Relaxed structures: Hf2Ti2IrCu

Biaxial strain was applied to Hf2Ti2IrCu in the (001) plane. Positive strain is tensile. Indices refer to the conventional cell of the ordered crystal (P4/mmm). The atoms and the rest of the lattice relaxed, so that the only stress is the imposed one.

Hf2Ti2IrCu (P4/mmm), relaxed in LDA (our DFT code):
{"group": "P4/mmm", "cell": {"a": 3.042, "c": 10.393}, "sites": [["Cu", "1d", 0.5, 0.5, 0.5], ["Hf", "2g", 0, 0, 0.3327], ["Ir", "1a", 0, 0, 0], ["Ti", "2h", 0.5, 0.5, 0.1497]]}

Hf2Ti2IrCu (P4/mmm), -1.2% biaxial strain in the (001) plane, relaxed in r2SCAN (our DFT code):
{"group": "P4/mmm", "cell": {"a": 3.055, "c": 10.757}, "sites": [["Cu", "1d", 0.5, 0.5, 0.5], ["Hf", "2g", 0, 0, 0.3322], ["Ir", "1a", 0, 0, 0], ["Ti", "2h", 0.5, 0.5, 0.149]]}

Hf2Ti2IrCu (P4/mmm), -1.2% biaxial strain in the (001) plane, relaxed in PBEsol (GPAW):
{"group": "P4/mmm", "cell": {"a": 3.039, "c": 10.662}, "sites": [["Cu", "1d", 0.5, 0.5, 0.5], ["Hf", "2g", 0, 0, 0.3318], ["Ir", "1a", 0, 0, 0], ["Ti", "2h", 0.5, 0.5, 0.1491]]}

Hf2Ti2IrCu (P4/mmm), -1.2% biaxial strain in the (001) plane, relaxed in LDA (our DFT code):
{"group": "P4/mmm", "cell": {"a": 3.006, "c": 10.543}, "sites": [["Cu", "1d", 0.5, 0.5, 0.5], ["Hf", "2g", 0, 0, 0.3324], ["Ir", "1a", 0, 0, 0], ["Ti", "2h", 0.5, 0.5, 0.1498]]}

Hf2Ti2IrCu (P4/mmm), -1.2% biaxial strain in the (001) plane, relaxed in r2SCAN+SOC (our DFT code):
{"group": "P4/mmm", "cell": {"a": 3.053, "c": 10.753}, "sites": [["Cu", "1d", 0.5, 0.5, 0.5], ["Hf", "2g", 0, 0, 0.3324], ["Ir", "1a", 0, 0, 0], ["Ti", "2h", 0.5, 0.5, 0.1493]]}

Hf2Ti2IrCu (P4/mmm), -2.4% biaxial strain in the (001) plane, relaxed in r2SCAN (our DFT code):
{"group": "P4/mmm", "cell": {"a": 3.018, "c": 10.915}, "sites": [["Cu", "1d", 0.5, 0.5, 0.5], ["Hf", "2g", 0, 0, 0.3317], ["Ir", "1a", 0, 0, 0], ["Ti", "2h", 0.5, 0.5, 0.1489]]}

Hf2Ti2IrCu (P4/mmm), -2.4% biaxial strain in the (001) plane, relaxed in PBEsol (GPAW):
{"group": "P4/mmm", "cell": {"a": 3.002, "c": 10.825}, "sites": [["Cu", "1d", 0.5, 0.5, 0.5], ["Hf", "2g", 0, 0, 0.3314], ["Ir", "1a", 0, 0, 0], ["Ti", "2h", 0.5, 0.5, 0.1491]]}

Hf2Ti2IrCu (P4/mmm), -2.4% biaxial strain in the (001) plane, relaxed in LDA (our DFT code):
{"group": "P4/mmm", "cell": {"a": 2.969, "c": 10.703}, "sites": [["Cu", "1d", 0.5, 0.5, 0.5], ["Hf", "2g", 0, 0, 0.3321], ["Ir", "1a", 0, 0, 0], ["Ti", "2h", 0.5, 0.5, 0.1498]]}

Hf2Ti2IrCu (P4/mmm), -2.4% biaxial strain in the (001) plane, relaxed in r2SCAN+SOC (our DFT code):
{"group": "P4/mmm", "cell": {"a": 3.016, "c": 10.909}, "sites": [["Cu", "1d", 0.5, 0.5, 0.5], ["Hf", "2g", 0, 0, 0.3319], ["Ir", "1a", 0, 0, 0], ["Ti", "2h", 0.5, 0.5, 0.1491]]}

Hf2Ti2IrCu (P4/mmm), -3.6% biaxial strain in the (001) plane, relaxed in r2SCAN (our DFT code):
{"group": "P4/mmm", "cell": {"a": 2.981, "c": 11.078}, "sites": [["Cu", "1d", 0.5, 0.5, 0.5], ["Hf", "2g", 0, 0, 0.3313], ["Ir", "1a", 0, 0, 0], ["Ti", "2h", 0.5, 0.5, 0.1486]]}

Hf2Ti2IrCu (P4/mmm), -3.6% biaxial strain in the (001) plane, relaxed in PBEsol (GPAW):
{"group": "P4/mmm", "cell": {"a": 2.965, "c": 10.994}, "sites": [["Cu", "1d", 0.5, 0.5, 0.5], ["Hf", "2g", 0, 0, 0.3311], ["Ir", "1a", 0, 0, 0], ["Ti", "2h", 0.5, 0.5, 0.149]]}

Hf2Ti2IrCu (P4/mmm), -3.6% biaxial strain in the (001) plane, relaxed in LDA (our DFT code):
{"group": "P4/mmm", "cell": {"a": 2.933, "c": 10.875}, "sites": [["Cu", "1d", 0.5, 0.5, 0.5], ["Hf", "2g", 0, 0, 0.3318], ["Ir", "1a", 0, 0, 0], ["Ti", "2h", 0.5, 0.5, 0.1495]]}

Hf2Ti2IrCu (P4/mmm), -3.6% biaxial strain in the (001) plane, relaxed in r2SCAN+SOC (our DFT code):
{"group": "P4/mmm", "cell": {"a": 2.979, "c": 11.072}, "sites": [["Cu", "1d", 0.5, 0.5, 0.5], ["Hf", "2g", 0, 0, 0.3316], ["Ir", "1a", 0, 0, 0], ["Ti", "2h", 0.5, 0.5, 0.1489]]}

Hf2Ti2IrCu (P4/mmm), -3.6% biaxial strain in the (001) plane, other dimensions held, relaxed in r2SCAN (our DFT code):
{"group": "P4/mmm", "cell": {"a": 2.981, "c": 10.607}, "sites": [["Cu", "1d", 0.5, 0.5, 0.5], ["Hf", "2g", 0, 0, 0.3332], ["Ir", "1a", 0, 0, 0], ["Ti", "2h", 0.5, 0.5, 0.1506]]}

Hf2Ti2IrCu (P4/mmm), -3.6% biaxial strain in the (001) plane, other dimensions held, relaxed in PBEsol (GPAW):
{"group": "P4/mmm", "cell": {"a": 2.965, "c": 10.508}, "sites": [["Cu", "1d", 0.5, 0.5, 0.5], ["Hf", "2g", 0, 0, 0.3329], ["Ir", "1a", 0, 0, 0], ["Ti", "2h", 0.5, 0.5, 0.1509]]}

Hf2Ti2IrCu (P4/mmm), -3.6% biaxial strain in the (001) plane, other dimensions held, relaxed in LDA (our DFT code):
{"group": "P4/mmm", "cell": {"a": 2.933, "c": 10.392}, "sites": [["Cu", "1d", 0.5, 0.5, 0.5], ["Hf", "2g", 0, 0, 0.3335], ["Ir", "1a", 0, 0, 0], ["Ti", "2h", 0.5, 0.5, 0.1516]]}

Hf2Ti2IrCu (P4/mmm), -3.6% biaxial strain in the (001) plane, other dimensions held, relaxed in r2SCAN+SOC (our DFT code):
{"group": "P4/mmm", "cell": {"a": 2.979, "c": 10.604}, "sites": [["Cu", "1d", 0.5, 0.5, 0.5], ["Hf", "2g", 0, 0, 0.3334], ["Ir", "1a", 0, 0, 0], ["Ti", "2h", 0.5, 0.5, 0.1508]]}
